Relaxed structures: Cd3Zn2S4Te

In Cd3Zn2S4Te, every Zn atom was replaced by Be, Mg or Hg. Each began in the structure of Cd3Zn2S4Te, and the atoms and the lattice relaxed within its symmetry.

Cd3Zn2S4Te (R3m), relaxed in HSE06 (our DFT code):
{"group": "R3m", "cell": {"a": 4.134, "c": 50.686}, "sites": [["Cd", "3a", 0, 0, 0.3976], ["Cd", "3a", 0, 0, 0.7986], ["Cd", "3a", 0, 0, 0.9967], ["S", "3a", 0, 0, 0.0469], ["S", "3a", 0, 0, 0.254], ["S", "3a", 0, 0, 0.4477], ["S", "3a", 0, 0, 0.6463], ["Te", "3a", 0, 0, 0.8542], ["Zn", "3a", 0, 0, 0.2079], ["Zn", "3a", 0, 0, 0.6001]]}

Cd3Zn2S4Te (R3m), relaxed in AM05 (SIESTA):
{"group": "R3m", "cell": {"a": 4.121, "c": 50.448}, "sites": [["Cd", "3a", 0, 0, 0.0034], ["Cd", "3a", 0, 0, 0.2017], ["Cd", "3a", 0, 0, 0.6026], ["S", "3a", 0, 0, 0.3536], ["S", "3a", 0, 0, 0.5524], ["S", "3a", 0, 0, 0.7456], ["S", "3a", 0, 0, 0.9532], ["Te", "3a", 0, 0, 0.1459], ["Zn", "3a", 0, 0, 0.4], ["Zn", "3a", 0, 0, 0.7917]]}

Cd3Be2S4Te (R3m), relaxed in PBEsol (our DFT code):
{"group": "R3m", "cell": {"a": 3.941, "c": 48.971}, "sites": [["Be", "3a", 0, 0, 0.4019], ["Be", "3a", 0, 0, 0.7894], ["Cd", "3a", 0, 0, 0.0064], ["Cd", "3a", 0, 0, 0.1966], ["Cd", "3a", 0, 0, 0.6016], ["S", "3a", 0, 0, 0.3601], ["S", "3a", 0, 0, 0.551], ["S", "3a", 0, 0, 0.7471], ["S", "3a", 0, 0, 0.9557], ["Te", "3a", 0, 0, 0.1402]]}

Cd3Be2S4Te (R3m), relaxed in HSE06 (our DFT code):
{"group": "R3m", "cell": {"a": 3.976, "c": 49.343}, "sites": [["Be", "3a", 0, 0, 0.2108], ["Be", "3a", 0, 0, 0.5982], ["Cd", "3a", 0, 0, 0.3983], ["Cd", "3a", 0, 0, 0.8035], ["Cd", "3a", 0, 0, 0.9934], ["S", "3a", 0, 0, 0.0442], ["S", "3a", 0, 0, 0.2528], ["S", "3a", 0, 0, 0.4491], ["S", "3a", 0, 0, 0.6398], ["Te", "3a", 0, 0, 0.86]]}

Cd3Mg2S4Te (R3m), relaxed in HSE06 (our DFT code):
{"group": "R3m", "cell": {"a": 4.203, "c": 51.534}, "sites": [["Cd", "3a", 0, 0, 0.3972], ["Cd", "3a", 0, 0, 0.7962], ["Cd", "3a", 0, 0, 0.9985], ["Mg", "3a", 0, 0, 0.2073], ["Mg", "3a", 0, 0, 0.6017], ["S", "3a", 0, 0, 0.0479], ["S", "3a", 0, 0, 0.2547], ["S", "3a", 0, 0, 0.4466], ["S", "3a", 0, 0, 0.6491], ["Te", "3a", 0, 0, 0.8509]]}

Cd3Hg2S4Te (R3m), relaxed in HSE06 (our DFT code):
{"group": "R3m", "cell": {"a": 4.263, "c": 52.301}, "sites": [["Cd", "3a", 0, 0, 0.2055], ["Cd", "3a", 0, 0, 0.6028], ["Cd", "3a", 0, 0, 0.9999], ["Hg", "3a", 0, 0, 0.3972], ["Hg", "3a", 0, 0, 0.7944], ["S", "3a", 0, 0, 0.348], ["S", "3a", 0, 0, 0.554], ["S", "3a", 0, 0, 0.7458], ["S", "3a", 0, 0, 0.9511], ["Te", "3a", 0, 0, 0.1514]]}

Cd3Hg2S4Te (R3m), relaxed in AM05 (SIESTA):
{"group": "R3m", "cell": {"a": 4.248, "c": 52.277}, "sites": [["Cd", "3a", 0, 0, 0.2062], ["Cd", "3a", 0, 0, 0.603], ["Cd", "3a", 0, 0, 0.9996], ["Hg", "3a", 0, 0, 0.3968], ["Hg", "3a", 0, 0, 0.794], ["S", "3a", 0, 0, 0.3476], ["S", "3a", 0, 0, 0.5542], ["S", "3a", 0, 0, 0.7458], ["S", "3a", 0, 0, 0.9509], ["Te", "3a", 0, 0, 0.1519]]}
